Relaxed structures: Ti4Si3Ge

In Ti4Si3Ge, every Ti atom was replaced by Zr, Hf or Ta. Each began in the structure of Ti4Si3Ge, and the atoms and the lattice relaxed within its symmetry.

Zr4Si3Ge (P2/m), unstable to distortion according to a learned potential, relaxed in PBEsol (VASP):
{"group": "P2/m", "cell": {"a": 4.846, "b": 3.91, "c": 7.62, "beta": 96.79}, "sites": [["Ge", "1a", 0, 0, 0], ["Si", "1c", 0, 0, 0.5], ["Si", "1e", 0.5, 0.5, 0], ["Si", "1h", 0.5, 0.5, 0.5], ["Zr", "2m", 0.4997, 0, 0.7481], ["Zr", "2n", 0, 0.5, 0.2542]]}

Hf4Si3Ge (P2/m), unstable to distortion according to a learned potential, relaxed in PBEsol (VASP):
{"group": "P2/m", "cell": {"a": 4.694, "b": 3.87, "c": 7.627, "beta": 94.5}, "sites": [["Ge", "1a", 0, 0, 0], ["Hf", "2m", 0.4992, 0, 0.2524], ["Hf", "2n", 0.001, 0.5, 0.745], ["Si", "1c", 0, 0, 0.5], ["Si", "1e", 0.5, 0.5, 0], ["Si", "1h", 0.5, 0.5, 0.5]]}

Ta4Si3Ge (Pmmm), unstable to distortion according to a learned potential, relaxed in PBEsol (VASP):
{"group": "Pmmm", "cell": {"a": 3.545, "b": 4.677, "c": 7.559}, "sites": [["Ge", "1e", 0, 0.5, 0], ["Si", "1b", 0.5, 0, 0], ["Si", "1d", 0.5, 0, 0.5], ["Si", "1g", 0, 0.5, 0.5], ["Ta", "2q", 0, 0, 0.2511], ["Ta", "2t", 0.5, 0.5, 0.2569]]}

Zr4Si3Ge (P2/m), held on the lattice of Ti4Si3Ge, relaxed in PBEsol (VASP):
{"group": "P2/m", "cell": {"a": 4.284, "b": 3.614, "c": 7.539, "beta": 93.85}, "sites": [["Ge", "1a", 0, 0, 0], ["Si", "1c", 0, 0, 0.5], ["Si", "1e", 0.5, 0.5, 0], ["Si", "1h", 0.5, 0.5, 0.5], ["Zr", "2m", 0.4993, 0, 0.7483], ["Zr", "2n", 0.0004, 0.5, 0.2547]]}
